Relaxed structures: CaMg2Sb2

Hydrostatic pressure was applied to CaMg2Sb2. The atoms and the lattice relaxed at each pressure.

CaMg2Sb2 (P-3m1), relaxed in LDA (CP2K):
{"group": "P-3m1", "cell": {"a": 4.603, "c": 7.401}, "sites": [["Ca", "1a", 0, 0, 0], ["Mg", "2d", "1/3", "2/3", 0.631], ["Sb", "2d", "1/3", "2/3", 0.2388]]}

CaMg2Sb2 (P-3m1), at 1 GPa, relaxed in PBEsol (VASP):
{"group": "P-3m1", "cell": {"a": 4.612, "c": 7.393}, "sites": [["Ca", "1a", 0, 0, 0], ["Mg", "2d", "1/3", "2/3", 0.6318], ["Sb", "2d", "1/3", "2/3", 0.2401]]}

CaMg2Sb2 (P-3m1), at 1 GPa, relaxed in LDA (CP2K):
{"group": "P-3m1", "cell": {"a": 4.575, "c": 7.335}, "sites": [["Ca", "1a", 0, 0, 0], ["Mg", "2d", "1/3", "2/3", 0.6312], ["Sb", "2d", "1/3", "2/3", 0.2378]]}

CaMg2Sb2 (P-3m1), at 2 GPa, relaxed in PBEsol (VASP):
{"group": "P-3m1", "cell": {"a": 4.584, "c": 7.33}, "sites": [["Ca", "1a", 0, 0, 0], ["Mg", "2d", "1/3", "2/3", 0.6319], ["Sb", "2d", "1/3", "2/3", 0.239]]}

CaMg2Sb2 (P-3m1), at 2 GPa, relaxed in LDA (CP2K):
{"group": "P-3m1", "cell": {"a": 4.547, "c": 7.279}, "sites": [["Ca", "1a", 0, 0, 0], ["Mg", "2d", "1/3", "2/3", 0.6308], ["Sb", "2d", "1/3", "2/3", 0.2368]]}

CaMg2Sb2 (P-3m1), at 3 GPa, relaxed in PBEsol (VASP):
{"group": "P-3m1", "cell": {"a": 4.559, "c": 7.271}, "sites": [["Ca", "1a", 0, 0, 0], ["Mg", "2d", "1/3", "2/3", 0.6321], ["Sb", "2d", "1/3", "2/3", 0.2379]]}

CaMg2Sb2 (P-3m1), at 3 GPa, relaxed in LDA (CP2K):
{"group": "P-3m1", "cell": {"a": 4.522, "c": 7.225}, "sites": [["Ca", "1a", 0, 0, 0], ["Mg", "2d", "1/3", "2/3", 0.6308], ["Sb", "2d", "1/3", "2/3", 0.236]]}
